Relaxed structures: BaLa2Co

Films of BaLa2Co with (11-20) faces were cut to different thicknesses. Each has the bulk's composition, and bare surfaces. Indices refer to the conventional cell of the ordered crystal (R3m). The in-plane lattice was held at the bulk's, and all atoms relaxed.

BaLa2Co (R3m), relaxed in PBEsol:
{"group": "R3m", "cell": {"a": 4.057, "c": 29.138}, "sites": [["Ba", "3a", 0, 0, 0.0003], ["Co", "3a", 0, 0, 0.1639], ["La", "3a", 0, 0, 0.5468], ["La", "3a", 0, 0, 0.7827]]}

The (11-20) surface of BaLa2Co (R3m), 4.1 Å film, relaxed in PBEsol:
8
Lattice="9.9877 0.0002 0 -1.6473 6.8295 0 0 0 15.0279" pbc="T T F"
La 5.048 4.68 5.596
Ba 8.027 1.793 6.234
La 4.176 0.849 6.461
Co 5.425 2.966 7.513
Co 4.602 6.381 7.514
La 3.353 4.264 8.567
Ba 7.203 5.208 8.794
La 5.872 1.265 9.432

The (11-20) surface of BaLa2Co (R3m), 4.1 Å film, relaxed in r2SCAN:
8
Lattice="10.2846 0.016 0 -1.6854 6.9876 0 0 0 15.0279" pbc="T T F"
La 5.214 4.8 5.648
Ba 8.262 1.849 6.183
La 4.325 0.879 6.421
Co 5.566 3.038 7.517
Co 4.723 6.532 7.511
La 3.482 4.373 8.607
Ba 7.42 5.342 8.844
La 6.057 1.306 9.38

The (11-20) surface of BaLa2Co (R3m), 6.1 Å film, relaxed in PBEsol:
12
Lattice="9.9877 0.0002 0 -1.6473 6.8295 0 0 0 17.0557" pbc="T T F"
Ba 1.316 3.028 4.878
La 4.833 4.752 6.5
Co 3.802 2.63 6.552
La 3.348 0.015 6.718
La 5.807 1.73 8.528
La 2.29 3.352 8.528
Ba 8.308 5.695 8.528
Co 3.406 6.065 8.528
La 3.348 0.015 10.338
Co 3.802 2.63 10.504
La 4.833 4.752 10.556
Ba 1.316 3.028 12.178
